Computed properties of TaPdSi (Pnma)

This crystal was modelled from HfPdSi (Pnma) by replacing Hf by Ta.

Structure relaxed by PBEsol in the program VASP. Relaxed separately: the machine-learned potential PET-OMAD-S.

Computing times, on virtual CPUs of a shared AMD EPYC server
Method | k-points | One run
PBEsol (VASP) | 5×8×4 | not given
MS1 (VASP) | 5×8×4 | not given
PET-OMAD-S | n/a | under 1 s on 1 CPU
PBEsol+DMFT (w2dynamics) | 10×6×6 | 17 min on 8 CPUs
One run is the wall time to compute the 12-atom cell from scratch, at fixed geometry with those k-points, plus any analysis of its bands, orbitals and charges, which differs between methods. DMFT's k-points and times are for primitive cells, which can have fewer atoms, and one run covers its bands and all the iterations of its loop.

The thermal expansion is from quasi-harmonic theory to first order, for the perfect crystal. Against 85 measured crystals, PBEsol's mean coefficient was typically 8% off in insulators and 12% in metals, mostly too low, and one time in ten a quarter off or more. The phonons were computed in supercells, with k-meshes of their own and a smearing of 0.3 eV. The learned potential's expansion is only a rough guide: typically 10% off PBEsol's, and at times a third or more. A metal's electrons add a small part, which the learned potential leaves out. The heat capacity is that of harmonic phonons and any free electrons at the static lattice, with the work of expansion. Against 97 measured crystals, PBEsol's heat capacity was typically 1.5% off, and one time in ten 5% or more.

The crystal is orthorhombic (Pnma). Its primitive cell in POSCAR format:
TaPdSi
1.0
6.3984 0 0
0 3.7301 0
0 0 7.4182
Si Pd Ta
4 4 4
Direct
0.7693 0.25 0.369
0.2307 0.75 0.631
0.7307 0.75 0.869
0.2693 0.25 0.131
0.6485 0.25 0.0638
0.3515 0.75 0.9362
0.8515 0.75 0.5638
0.1485 0.25 0.4362
0.527 0.25 0.6621
0.473 0.75 0.3379
0.973 0.75 0.1621
0.027 0.25 0.8379

Property | Method and value
Formation energy (eV/atom) | PBEsol gives −0.680, PET-OMAD-S gives −0.692
Volume per atom (Å³) | PBEsol gives 14.75, PET-OMAD-S gives 14.70
Mean linear thermal expansion coefficient at 300 K (10⁻⁶/K) | PBEsol gives 7.71, PET-OMAD-S gives 10.26
Heat capacity at constant pressure at 300 K (J/(K·mol of atoms)) | PBEsol gives 23.2, PET-OMAD-S gives 23.1

It has no band gap in PBEsol, and the states at the Fermi level are mainly Ta d and Pd d. Dynamical mean-field theory (PBEsol+DMFT in w2dynamics; U = 5.1 eV and J = 0.7 eV on Pd d) describes the paramagnet at 600 K. Such results depend on U and J. The paramagnet is a Fermi liquid. It has a mass enhancement of 1.0 and no large unscreened d moment.

At 0 K, PBEsol finds no imaginary vibration at the zone centre.